Relaxed structures: W2GeSi3

In W2GeSi3, one Ge atom in 4 was replaced by Al, As or Sb. All runs used one cell of 24 atoms, in which the atoms and the lattice relaxed.

W2GeSi3 (P21/m), relaxed in r2SCAN+D3(BJ)-ATM:
{"group": "P2_1/m", "cell": {"a": 4.551, "b": 4.566, "c": 7.907, "beta": 90.25}, "sites": [["Ge", "2e", 0.1255, 0.25, 0.7094], ["Si", "2e", 0.1258, 0.25, 0.046], ["Si", "2e", 0.3695, 0.75, 0.4612], ["Si", "2e", 0.3822, 0.75, 0.7951], ["W", "2e", 0.1301, 0.25, 0.374], ["W", "2e", 0.3735, 0.75, 0.1217]]}

Al substituting for Ge in W2GeSi3 (P21/m), 1 in 4, relaxed in r2SCAN:
24
Lattice="4.5731 4.5723 0.0174 4.5731 -4.5723 0.0174 -4.5398 0 -7.9413" pbc="T T T"
Si 0.599 -3.447 -7.542
Si 0.599 1.161 -7.542
W -2.811 -1.143 -6.978
W 1.729 -1.143 -6.963
Si 2.862 1.108 -6.286
Si -1.711 1.178 -6.303
Ge -0.562 -1.143 -5.618
Al 4.015 -1.143 -5.606
W 0.623 -3.413 -4.948
W 0.623 1.127 -4.948
Si 1.731 -1.143 -4.292
Si 1.669 3.429 -4.287
Si 2.906 -3.417 -3.658
Si 2.906 1.131 -3.658
W 3.993 -1.143 -2.925
W 3.983 3.429 -2.947
Ge 0.589 1.143 -2.297
Ge 5.162 1.143 -2.28
Si 1.749 -1.143 -1.625
Si 6.33 -1.143 -1.609
W 2.867 1.143 -0.959
W 7.44 1.143 -0.941
Si 3.998 -1.143 -0.35
Si 3.99 3.429 -0.317

Al substituting for Ge in W2GeSi3 (P21/m), 1 in 4, relaxed in PBEsol:
24
Lattice="4.5731 4.5575 0.0258 4.5731 -4.5575 0.0258 -4.5543 0 -7.9329" pbc="T T T"
Si 0.584 -3.434 -7.529
Si 0.584 1.155 -7.529
W -2.824 -1.139 -6.969
W 1.717 -1.139 -6.945
Si 2.853 1.108 -6.265
Si -1.72 1.171 -6.29
Ge -0.574 -1.139 -5.608
Al 4.003 -1.139 -5.587
W 0.615 -3.401 -4.936
W 0.615 1.122 -4.936
Si 1.724 -1.139 -4.277
Si 1.663 3.418 -4.276
Si 2.896 -3.408 -3.643
Si 2.896 1.129 -3.643
W 3.987 -1.139 -2.912
W 3.977 3.418 -2.934
Ge 0.586 1.14 -2.291
Ge 5.159 1.139 -2.266
Si 1.742 -1.139 -1.62
Si 6.323 -1.139 -1.597
W 2.865 1.14 -0.952
W 7.439 1.139 -0.926
Si 4 -1.139 -0.339
Si 3.993 3.418 -0.309

Al substituting for Ge in W2GeSi3 (P21/m), 1 in 4, relaxed in r2SCAN+D3(BJ)-ATM:
24
Lattice="4.5608 4.5568 0.0189 4.5608 -4.5568 0.0189 -4.5302 0 -7.9191" pbc="T T T"
Si 0.593 -3.436 -7.52
Si 0.593 1.157 -7.52
W -2.806 -1.139 -6.958
W 1.721 -1.139 -6.941
Si 2.853 1.105 -6.265
Si -1.707 1.173 -6.283
Ge -0.563 -1.139 -5.602
Al 4.002 -1.139 -5.588
W 0.62 -3.401 -4.933
W 0.62 1.123 -4.933
Si 1.726 -1.139 -4.277
Si 1.665 3.418 -4.273
Si 2.895 -3.405 -3.647
Si 2.895 1.127 -3.647
W 3.982 -1.139 -2.916
W 3.971 3.418 -2.937
Ge 0.587 1.139 -2.29
Ge 5.148 1.139 -2.271
Si 1.742 -1.139 -1.621
Si 6.311 -1.139 -1.604
W 2.859 1.139 -0.955
W 7.42 1.139 -0.936
Si 3.988 -1.139 -0.346
Si 3.981 3.418 -0.314

As substituting for Ge in W2GeSi3 (P21/m), 1 in 4, relaxed in r2SCAN:
24
Lattice="4.5675 4.5854 0.0072 4.5675 -4.5854 0.0072 -4.5163 0 -7.9484" pbc="T T T"
Si 0.624 -3.426 -7.583
Si 0.624 1.134 -7.583
W 1.76 -1.146 -6.965
W 1.731 3.439 -6.966
Si -1.716 1.12 -6.323
Si 2.851 1.173 -6.316
Ge -0.53 -1.146 -5.639
As 4.04 -1.146 -5.624
W 0.622 -3.453 -4.977
W 0.622 1.16 -4.977
Si 1.695 -1.146 -4.256
Si 1.747 3.439 -4.252
Si 2.899 -3.443 -3.652
Si 2.899 1.151 -3.652
W 3.991 -1.146 -2.981
W 3.996 3.439 -2.964
Ge 0.588 1.146 -2.308
Ge 5.156 1.146 -2.301
Si 1.762 -1.146 -1.618
Si 6.323 -1.146 -1.608
W 2.869 1.145 -0.957
W 7.437 1.148 -0.95
Si 4.001 -1.146 -0.362
Si 4 3.439 -0.386

As substituting for Ge in W2GeSi3 (P21/m), 1 in 4, relaxed in PBEsol:
24
Lattice="4.5699 4.5666 0.0193 4.5699 -4.5666 0.0193 -4.5399 0 -7.9423" pbc="T T T"
Si 0.6 -3.414 -7.567
Si 0.6 1.131 -7.567
W 1.743 -1.142 -6.943
W 1.715 3.425 -6.945
Si -1.729 1.117 -6.309
Si 2.841 1.166 -6.29
Ge -0.549 -1.142 -5.628
As 4.023 -1.142 -5.602
W 0.61 -3.438 -4.963
W 0.61 1.155 -4.963
Si 1.689 -1.142 -4.242
Si 1.736 3.425 -4.24
Si 2.888 -3.428 -3.637
Si 2.888 1.145 -3.637
W 3.985 -1.142 -2.963
W 3.988 3.425 -2.948
Ge 0.586 1.142 -2.3
Ge 5.156 1.142 -2.281
Si 1.755 -1.142 -1.614
Si 6.319 -1.142 -1.591
W 2.868 1.14 -0.948
W 7.438 1.143 -0.929
Si 4.004 3.425 -0.369
Si 4.005 -1.142 -0.347

As substituting for Ge in W2GeSi3 (P21/m), 1 in 4, relaxed in r2SCAN+D3(BJ)-ATM:
24
Lattice="4.555 4.5707 0.0086 4.555 -4.5707 0.0086 -4.5066 0 -7.9254" pbc="T T T"
Si 0.619 -3.416 -7.56
Si 0.619 1.13 -7.56
W 1.753 -1.143 -6.942
W 1.724 3.428 -6.944
Si -1.712 1.117 -6.303
Si 2.843 1.169 -6.295
Ge -0.531 -1.143 -5.622
As 4.026 -1.143 -5.606
W 0.619 -3.441 -4.961
W 0.619 1.156 -4.961
Si 1.69 -1.143 -4.242
Si 1.741 3.428 -4.239
Si 2.889 -3.432 -3.64
Si 2.889 1.147 -3.64
W 3.979 -1.143 -2.971
W 3.984 3.428 -2.954
Ge 0.587 1.143 -2.301
Ge 5.142 1.143 -2.292
Si 1.755 -1.143 -1.614
Si 6.304 -1.143 -1.603
W 2.862 1.141 -0.954
W 7.417 1.144 -0.945
Si 3.99 -1.143 -0.358
Si 3.99 3.428 -0.382

Sb substituting for Ge in W2GeSi3 (P21/m), 1 in 4, relaxed in r2SCAN:
24
Lattice="4.5977 4.6117 0.0069 4.5977 -4.6117 0.0069 -4.5458 0 -8.0042" pbc="T T T"
Si 0.626 -3.441 -7.64
Si 0.626 1.135 -7.64
W -2.819 -1.153 -7.058
W 1.732 -1.153 -7.047
Si -1.746 1.091 -6.385
Si 2.852 1.215 -6.378
Ge -0.53 -1.153 -5.682
Sb 4.04 -1.153 -5.673
W 0.656 -3.431 -4.995
W 0.656 1.125 -4.995
Si 1.77 3.459 -4.262
Si 1.681 -1.153 -4.244
Si 2.93 -3.464 -3.668
Si 2.93 1.159 -3.668
W 4.023 -1.153 -2.952
W 4.015 3.459 -2.991
Ge 0.595 1.154 -2.319
Ge 5.193 1.152 -2.312
Si 1.778 -1.153 -1.629
Si 6.361 -1.153 -1.617
W 2.89 1.154 -0.967
W 7.487 1.152 -0.96
Si 4.023 -1.153 -0.368
Si 4.026 3.459 -0.435

Sb substituting for Ge in W2GeSi3 (P21/m), 1 in 4, relaxed in PBEsol:
24
Lattice="4.6002 4.5926 0.0197 4.6002 -4.5926 0.0197 -4.5705 0 -7.9985" pbc="T T T"
Si 0.601 -3.428 -7.624
Si 0.601 1.132 -7.624
W -2.841 -1.148 -7.05
W 1.713 -1.148 -7.024
Si -1.761 1.086 -6.371
Si 2.839 1.21 -6.352
Ge -0.55 -1.148 -5.671
Sb 4.023 -1.148 -5.65
W 0.644 -3.416 -4.98
W 0.644 1.12 -4.98
Si 1.673 -1.148 -4.228
Si 1.761 3.444 -4.249
Si 2.918 -3.449 -3.653
Si 2.918 1.153 -3.653
W 4.007 3.444 -2.974
W 4.016 -1.148 -2.934
Ge 0.593 1.149 -2.311
Ge 5.193 1.147 -2.291
Si 1.771 -1.148 -1.624
Si 6.356 -1.148 -1.599
W 2.889 1.149 -0.957
W 7.489 1.148 -0.937
Si 4.029 -1.148 -0.352
Si 4.03 3.444 -0.42

Sb substituting for Ge in W2GeSi3 (P21/m), 1 in 4, relaxed in r2SCAN+D3(BJ)-ATM:
24
Lattice="4.585 4.597 0.0087 4.585 -4.597 0.0087 -4.5363 0 -7.9811" pbc="T T T"
Si 0.621 -3.431 -7.617
Si 0.621 1.132 -7.617
W -2.815 -1.149 -7.037
W 1.724 -1.149 -7.024
Si -1.742 1.088 -6.364
Si 2.843 1.211 -6.355
Ge -0.532 -1.149 -5.664
Sb 4.025 -1.149 -5.654
W 0.653 -3.42 -4.979
W 0.653 1.122 -4.979
Si 1.676 -1.149 -4.23
Si 1.764 3.448 -4.249
Si 2.919 -3.453 -3.656
Si 2.919 1.155 -3.656
W 4.002 3.448 -2.98
W 4.01 -1.149 -2.942
Ge 0.594 1.15 -2.311
Ge 5.179 1.149 -2.302
Si 1.771 -1.149 -1.625
Si 6.341 -1.149 -1.611
W 7.467 1.148 -0.955
W 2.882 1.15 -0.963
Si 4.013 -1.149 -0.364
Si 4.015 3.448 -0.431
